Relaxed structures: CaAsSe3

In CaAsSe3, one As atom in 6 (site 1 of 2) was replaced by C, Si or S. All runs used one cell of 30 atoms, in which the atoms and the lattice relaxed.

CaAsSe3 (P1), relaxed in PBEsol:
30
Lattice="-6.7681 5.6714 0.0306 3.3192 3.2959 7.6057 7.3239 2.2305 -7.8346" pbc="T T T"
Se 7.341 3.787 -5.505
Ca 2.761 5.921 -3.806
As 5.915 3.149 -3.647
Se 5.655 6.516 -3.196
Se -0.149 6.565 -3.109
Se 7.197 4.244 -1.742
Se 1.393 4.293 -1.655
Se 3.22 7.575 -1.377
Se 4.184 1.952 -1.321
As 6.901 7.904 -0.465
As 1.097 7.953 -0.378
As 2.062 2.33 -0.322
Ca 3.832 10.965 -0.294
Ca 4.796 5.342 -0.238
Ca -1.008 5.39 -0.152
Se 2.979 3.715 1.448
Se 2.014 9.339 1.392
Se -2.825 3.764 1.535
Se 6.916 5.493 1.78
Se 1.112 5.541 1.866
Se -4.692 5.589 1.953
Se 4.856 7.131 2.188
Se -0.948 7.179 2.274
Ca 1.241 3.642 3.942
Ca 0.276 9.265 3.886
As 3.43 6.493 4.046
As -2.373 6.541 4.132
Se 4.135 4.238 4.552
Se -1.092 7.637 6.037
Se 1.7 5.296 6.371

C substituting for As (site 1 of 2) in CaAsSe3 (P1), 1 in 6, spin-polarized, relaxed in PBEsol:
30
Lattice="-6.7717 5.6507 0.1064 3.169 3.2123 7.593 7.3887 2.1927 -7.9949" pbc="T T T"
Se 7.353 3.681 -5.654
As 5.904 2.971 -3.858
Ca 2.626 5.818 -3.891
Se -0.277 6.346 -3.279
Se 5.486 6.338 -3.206
Se 7.326 4.115 -1.892
Se 1.357 4.256 -1.653
Se 3.111 7.641 -1.503
Se 4.224 1.996 -1.328
C 1.864 8.847 -0.78
As 6.794 7.763 -0.547
Ca 3.717 10.893 -0.433
As 2.079 2.311 -0.334
Ca 4.76 5.12 -0.3
Ca -1.151 5.183 -0.161
Se 1.991 9.015 1.107
Se 2.895 3.682 1.459
Se 7.11 5.127 1.513
Se -2.883 3.676 1.686
Se 0.909 5.543 1.859
Se -4.735 5.521 2.056
Se 4.853 6.826 2.169
Se -1.101 7.053 2.341
Ca 1.034 3.669 3.932
As 3.317 6.365 3.957
Ca -0.044 9.231 3.976
As -2.558 6.43 4.258
Se 3.914 4.081 4.597
Se -1.266 7.548 6.164
Se 1.525 5.329 6.403

Si substituting for As (site 1 of 2) in CaAsSe3 (P1), 1 in 6, spin-polarized, relaxed in PBEsol:
30
Lattice="-6.8223 5.721 0.0293 3.3883 3.371 7.6128 7.3053 2.1655 -7.718" pbc="T T T"
Se 7.404 3.719 -5.343
Ca 2.742 5.879 -3.715
As 5.959 3.096 -3.495
Se 5.668 6.501 -3.136
Se -0.187 6.552 -2.936
Se 7.218 4.181 -1.606
Se 1.319 4.268 -1.617
Se 4.137 1.944 -1.278
Se 3.178 7.498 -1.293
As 6.908 7.925 -0.352
As 2.032 2.34 -0.273
Si 1.254 8.113 -0.258
Ca 4.863 5.382 -0.174
Ca -1.03 5.527 -0.115
Ca 3.858 11.081 -0.143
Se 2.941 3.798 1.442
Se -2.84 3.788 1.497
Se 2.029 9.433 1.48
Se -4.672 5.625 1.946
Se 1.087 5.647 1.856
Se 6.914 5.583 1.882
Se 4.894 7.174 2.255
Se -0.949 7.301 2.284
Ca 1.247 3.711 3.948
Ca 0.29 9.361 3.945
As 3.447 6.529 4.12
As -2.376 6.588 4.138
Se 4.164 4.274 4.589
Se -1.103 7.704 6.03
Se 1.713 5.326 6.371

S substituting for As (site 1 of 2) in CaAsSe3 (P1), 1 in 6, spin-polarized, relaxed in PBEsol:
30
Lattice="-6.5889 5.6776 -0.0044 3.2748 3.3089 7.5723 7.2326 2.3871 -7.8667" pbc="T T T"
Se 7.188 4.002 -5.607
Ca 2.796 6.023 -3.955
As 5.797 3.356 -3.75
Se -0.062 6.727 -3.38
Se 5.585 6.747 -3.144
Se 6.976 4.439 -1.879
Se 1.423 4.402 -1.711
Se 3.285 7.605 -1.472
Se 4.153 2.079 -1.346
As 6.854 8.131 -0.557
As 1.998 2.397 -0.383
Ca 4.627 5.209 -0.295
S 1.394 8.093 -0.336
Ca 3.802 11.089 -0.281
Ca -0.794 5.652 -0.144
Se -2.641 3.861 1.45
Se 2.956 3.632 1.493
Se 2.225 9.192 1.482
Se 6.732 5.643 1.706
Se -4.486 5.61 1.883
Se 1.215 5.49 1.951
Se 4.79 7.196 2.027
Se -0.82 7.257 2.31
Ca 0.342 9.417 3.81
Ca 1.24 3.552 3.973
As 3.337 6.58 3.957
As -2.342 6.669 4.092
Se 4.096 4.363 4.435
Se -1.05 7.722 5.981
Se 1.727 5.283 6.296
